Relaxed structures: ZrTi3N4

Biaxial strain was applied to ZrTi3N4 in the (010) plane. Positive strain is tensile. Indices refer to the conventional cell of the ordered crystal (C2/m). On the cubic axes of the simpler crystal in which Ti and Zr aren't told apart, (010) is of the type {110}. The atoms and the rest of the lattice relaxed, so that the only stress is the imposed one.

ZrTi3N4 (C2/m), +1% biaxial strain in the (010) plane, relaxed in PBE (VASP):
{"group": "C2/m", "cell": {"a": 10.276, "b": 3.053, "c": 5.396, "beta": 99.95}, "sites": [["N", "4i", 0.1267, 0, 0.3826], ["N", "4i", 0.1319, 0.5, 0.8676], ["Ti", "2d", 0, 0.5, 0.5], ["Ti", "4i", 0.2461, 0, 0.7382], ["Zr", "2a", 0, 0, 0]]}

ZrTi3N4 (C2/m), +2% biaxial strain in the (010) plane, relaxed in PBE (VASP):
{"group": "C2/m", "cell": {"a": 10.378, "b": 3.034, "c": 5.45, "beta": 99.95}, "sites": [["N", "4i", 0.1265, 0, 0.3818], ["N", "4i", 0.1319, 0.5, 0.8669], ["Ti", "2d", 0, 0.5, 0.5], ["Ti", "4i", 0.245, 0, 0.7362], ["Zr", "2a", 0, 0, 0]]}

ZrTi3N4 (C2/m), +3% biaxial strain in the (010) plane, relaxed in PBE (VASP):
{"group": "C2/m", "cell": {"a": 10.48, "b": 3.017, "c": 5.503, "beta": 99.95}, "sites": [["N", "4i", 0.1264, 0, 0.3809], ["N", "4i", 0.1317, 0.5, 0.8658], ["Ti", "2d", 0, 0.5, 0.5], ["Ti", "4i", 0.2437, 0, 0.7339], ["Zr", "2a", 0, 0, 0]]}

ZrTi3N4 (C2/m), +3% biaxial strain in the (010) plane, other dimensions held, relaxed in PBE (VASP):
{"group": "C2/m", "cell": {"a": 10.48, "b": 3.072, "c": 5.503, "beta": 99.95}, "sites": [["N", "4i", 0.1265, 0, 0.3814], ["N", "4i", 0.1311, 0.5, 0.8661], ["Ti", "2d", 0, 0.5, 0.5], ["Ti", "4i", 0.2436, 0, 0.7345], ["Zr", "2a", 0, 0, 0]]}
